Relaxed structures: Zn2GaNO2

In Zn2GaNO2, a fraction x of the Zn atoms was replaced by Cd. Every composition used one cell of 12 atoms with 4 of these sites, and the atoms and the lattice relaxed.

Zn2GaNO2 (Cmc21), relaxed in PBEsol (VASP):
{"group": "Cmc2_1", "cell": {"a": 9.612, "b": 5.59, "c": 5.236}, "sites": [["Ga", "4a", 0, 0.3445, 0.0068], ["N", "4a", 0, 0.3432, 0.3674], ["O", "8b", 0.1605, 0.1726, 0.8882], ["Zn", "8b", 0.1609, 0.1712, 0.5007]]}

Zn2GaNO2 (Cmc21), relaxed in r2SCAN (VASP):
{"group": "Cmc2_1", "cell": {"a": 9.626, "b": 5.601, "c": 5.24}, "sites": [["Ga", "4a", 0, 0.3451, 0.0068], ["N", "4a", 0, 0.3427, 0.3676], ["O", "8b", 0.1604, 0.1734, 0.8883], ["Zn", "8b", 0.1613, 0.1697, 0.5006]]}

Zn3CdGa2N2O4 (P1), relaxed in PBEsol (VASP):
12
Lattice="4.8699 -2.8281 0.0209 4.8971 2.8748 0.0068 0.0151 -0.0132 5.3132" pbc="T T T"
Cd 6.472 -1.862 0.028
O 3.459 1.98 0.65
O 6.462 1.731 0.658
N 4.736 -0.797 0.753
Ga 4.846 -0.846 2.634
Zn 3.364 1.907 2.665
Zn 6.46 1.855 2.673
O 6.45 -1.845 3.076
O 3.321 -1.852 3.282
N 4.895 0.905 3.401
Zn 3.321 -1.868 5.31
Ga 4.901 0.897 5.297

ZnCdGaNO2 (P21), relaxed in PBEsol (VASP):
{"group": "P2_1", "cell": {"a": 5.712, "b": 5.376, "c": 5.798, "beta": 119.23}, "sites": [["Cd", "2a", 0.0048, 0.0046, 0.3238], ["Ga", "2a", 0.3524, 0.4944, 0.3449], ["N", "2a", 0.3736, 0.1432, 0.3435], ["O", "2a", 0.0084, 0.5827, 0.3034], ["O", "2a", 0.3627, 0.6235, 0.0422], ["Zn", "2a", 0.3404, 0.9995, 0.0201]]}

ZnCdGaNO2 (P21), relaxed in r2SCAN (VASP):
{"group": "P2_1", "cell": {"a": 5.723, "b": 5.383, "c": 5.817, "beta": 119.15}, "sites": [["Cd", "2a", 0.0041, 0.0049, 0.3229], ["Ga", "2a", 0.3524, 0.4948, 0.3454], ["N", "2a", 0.3751, 0.1436, 0.3434], ["O", "2a", 0.0079, 0.5812, 0.3026], ["O", "2a", 0.363, 0.6237, 0.0438], ["Zn", "2a", 0.3413, 0.9996, 0.0194]]}

ZnCd3Ga2N2O4 (P1), relaxed in PBEsol (VASP):
12
Lattice="5.0441 -2.9454 0.005 5.065 2.9814 0.0241 0.0158 0.0179 5.4662" pbc="T T T"
Zn 3.465 -1.907 0.012
Cd 6.645 -1.914 0.044
O 6.682 1.796 0.499
O 3.578 2.041 0.491
N 4.896 -0.819 0.826
Ga 5.019 -0.872 2.726
Cd 3.468 2.007 2.747
Cd 6.711 1.939 2.755
O 6.562 -1.847 3.25
O 3.568 -1.845 3.468
N 5.065 0.807 3.57
Ga 5.067 0.914 5.453

ZnCd3Ga2N2O4 (P1), relaxed in r2SCAN (VASP):
12
Lattice="5.058 -2.9573 0.0082 5.0802 2.9955 0.0289 0.0202 0.0194 5.4761" pbc="T T T"
Zn 3.469 -1.917 0.015
Cd 6.663 -1.922 0.049
O 6.695 1.8 0.502
O 3.593 2.053 0.491
N 4.902 -0.818 0.834
Ga 5.037 -0.873 2.736
Cd 3.483 2.022 2.759
Cd 6.741 1.951 2.769
O 6.581 -1.851 3.252
O 3.589 -1.85 3.481
N 5.085 0.807 3.582
Ga 5.083 0.919 5.467

Cd2GaNO2 (Cmc21), relaxed in PBEsol (VASP):
{"group": "Cmc2_1", "cell": {"a": 10.306, "b": 6.043, "c": 5.535}, "sites": [["Cd", "8b", 0.158, 0.175, 0.4966], ["Ga", "4a", 0, 0.3509, 0.0038], ["N", "4a", 0, 0.3706, 0.3457], ["O", "8b", 0.1481, 0.1838, 0.9047]]}

Cd2GaNO2 (Cmc21), relaxed in r2SCAN (VASP):
{"group": "Cmc2_1", "cell": {"a": 10.344, "b": 6.073, "c": 5.546}, "sites": [["Cd", "8b", 0.1582, 0.1749, 0.4962], ["Ga", "4a", 0, 0.3509, 0.0036], ["N", "4a", 0, 0.3717, 0.3451], ["O", "8b", 0.1476, 0.1838, 0.9056]]}
